Relaxed structures: Sr2InSi

In Sr2InSi, a fraction x of the In atoms was replaced by Ga. Every composition used one cell of 12 atoms with 3 of these sites, and the atoms and the lattice relaxed.

Sr2InSi (C2), relaxed in r2SCAN (our DFT code):
{"group": "C2", "cell": {"a": 4.82, "b": 12.016, "c": 4.431, "beta": 90.03}, "sites": [["In", "2a", 0, 0.297, 0], ["Si", "2b", 0, 0.4331, 0.5], ["Sr", "2a", 0, 0.9999, 0], ["Sr", "2b", 0, 0.7186, 0.5]]}

Sr2InSi (C2), relaxed in PBEsol (our DFT code):
{"group": "C2", "cell": {"a": 4.748, "b": 11.889, "c": 4.382, "beta": 90.03}, "sites": [["In", "2a", 0, 0.2966, 0], ["Si", "2b", 0, 0.4336, 0.5], ["Sr", "2a", 0, 0.0004, 0], ["Sr", "2b", 0, 0.718, 0.5]]}

Sr2InSi (C2), relaxed in SG4 (VASP):
{"group": "C2", "cell": {"a": 4.757, "b": 11.933, "c": 4.382, "beta": 90.03}, "sites": [["In", "2a", 0, 0.2973, 0], ["Si", "2b", 0, 0.4332, 0.5], ["Sr", "2a", 0, 0.0008, 0], ["Sr", "2b", 0, 0.7174, 0.5]]}

Sr2InSi (C2), relaxed in r2SCAN+SOC (our DFT code):
{"group": "C2", "cell": {"a": 4.819, "b": 12.011, "c": 4.43, "beta": 90.03}, "sites": [["In", "2a", 0, 0.297, 0], ["Si", "2b", 0, 0.4331, 0.5], ["Sr", "2a", 0, 0.9999, 0], ["Sr", "2b", 0, 0.7186, 0.5]]}

Sr2InSi (C2), relaxed in HSE06 (our DFT code):
{"group": "C2", "cell": {"a": 4.825, "b": 12.046, "c": 4.424, "beta": 90.03}, "sites": [["In", "2a", 0, 0.2978, 0], ["Si", "2b", 0, 0.4328, 0.5], ["Sr", "2a", 0, 0.0001, 0], ["Sr", "2b", 0, 0.7179, 0.5]]}

Sr6In2GaSi3 (C2), relaxed in PBEsol (our DFT code):
{"group": "C2", "cell": {"a": 9.841, "b": 11.819, "c": 6.397, "beta": 103.8}, "sites": [["Ga", "2a", 0, 0.3022, 0], ["In", "4c", 0.1636, 0.7957, 0.3302], ["Si", "2b", 0, 0.9362, 0.5], ["Si", "4c", 0.1621, 0.4287, 0.8405], ["Sr", "2a", 0, 0.0034, 0], ["Sr", "2b", 0, 0.2203, 0.5], ["Sr", "4c", 0.1644, 0.4995, 0.3346], ["Sr", "4c", 0.1736, 0.718, 0.8368]]}

Sr6In2GaSi3 (C2), relaxed in SG4 (VASP):
{"group": "C2", "cell": {"a": 9.843, "b": 11.861, "c": 6.402, "beta": 103.71}, "sites": [["Ga", "2a", 0, 0.3029, 0], ["In", "4c", 0.1635, 0.7964, 0.33], ["Si", "2b", 0, 0.9358, 0.5], ["Si", "4c", 0.1622, 0.4282, 0.8406], ["Sr", "2a", 0, 0.0038, 0], ["Sr", "2b", 0, 0.2199, 0.5], ["Sr", "4c", 0.1644, 0.4997, 0.3345], ["Sr", "4c", 0.1736, 0.7174, 0.8368]]}

Sr6In2GaSi3 (C2), relaxed in r2SCAN+SOC (our DFT code):
{"group": "C2", "cell": {"a": 9.955, "b": 11.937, "c": 6.48, "beta": 103.58}, "sites": [["Ga", "2a", 0, 0.3027, 0], ["In", "4c", 0.1644, 0.7962, 0.3311], ["Si", "2b", 0, 0.9354, 0.5], ["Si", "4c", 0.1617, 0.4282, 0.8404], ["Sr", "2a", 0, 0.0025, 0], ["Sr", "2b", 0, 0.2206, 0.5], ["Sr", "4c", 0.1644, 0.499, 0.334], ["Sr", "4c", 0.173, 0.7188, 0.8371]]}

Sr6In2GaSi3 (C2), relaxed in HSE06 (our DFT code):
{"group": "C2", "cell": {"a": 9.953, "b": 11.979, "c": 6.481, "beta": 103.49}, "sites": [["Ga", "2a", 0, 0.3031, 0], ["In", "4c", 0.1643, 0.797, 0.3313], ["Si", "2b", 0, 0.9353, 0.5], ["Si", "4c", 0.1619, 0.428, 0.8402], ["Sr", "2a", 0, 0.0024, 0], ["Sr", "2b", 0, 0.2199, 0.5], ["Sr", "4c", 0.1643, 0.4993, 0.334], ["Sr", "4c", 0.173, 0.7182, 0.8372]]}

Sr6InGa2Si3 (C2), relaxed in PBEsol (our DFT code):
{"group": "C2", "cell": {"a": 9.713, "b": 11.746, "c": 6.332, "beta": 103.34}, "sites": [["Ga", "4c", 0.1684, 0.1346, 0.8363], ["In", "2b", 0, 0.6282, 0.5], ["Si", "2a", 0, 0.2585, 0], ["Si", "4c", 0.1712, 0.7638, 0.3256], ["Sr", "2a", 0, 0.552, 0], ["Sr", "2b", 0, 0.3319, 0.5], ["Sr", "4c", 0.1605, 0.0533, 0.3296], ["Sr", "4c", 0.1692, 0.8359, 0.8319]]}

Sr2GaSi (C2), relaxed in r2SCAN (our DFT code):
{"group": "C2", "cell": {"a": 4.723, "b": 11.789, "c": 4.228, "beta": 90.03}, "sites": [["Ga", "2a", 0, 0.3007, 0], ["Si", "2b", 0, 0.4256, 0.5], ["Sr", "2a", 0, 0.0012, 0], ["Sr", "2b", 0, 0.7211, 0.5]]}

Sr2GaSi (C2), relaxed in PBEsol (our DFT code):
{"group": "C2", "cell": {"a": 4.655, "b": 11.679, "c": 4.186, "beta": 90.04}, "sites": [["Ga", "2a", 0, 0.3003, 0], ["Si", "2b", 0, 0.4261, 0.5], ["Sr", "2a", 0, 0.0017, 0], ["Sr", "2b", 0, 0.7204, 0.5]]}

Sr2GaSi (C2), relaxed in SG4 (VASP):
{"group": "C2", "cell": {"a": 4.661, "b": 11.717, "c": 4.185, "beta": 90.04}, "sites": [["Ga", "2a", 0, 0.301, 0], ["Si", "2b", 0, 0.4257, 0.5], ["Sr", "2a", 0, 0.002, 0], ["Sr", "2b", 0, 0.7199, 0.5]]}

Sr2GaSi (C2), relaxed in HSE06 (our DFT code):
{"group": "C2", "cell": {"a": 4.725, "b": 11.841, "c": 4.231, "beta": 90.04}, "sites": [["Ga", "2a", 0, 0.3013, 0], ["Si", "2b", 0, 0.4256, 0.5], ["Sr", "2a", 0, 0.0011, 0], ["Sr", "2b", 0, 0.7206, 0.5]]}
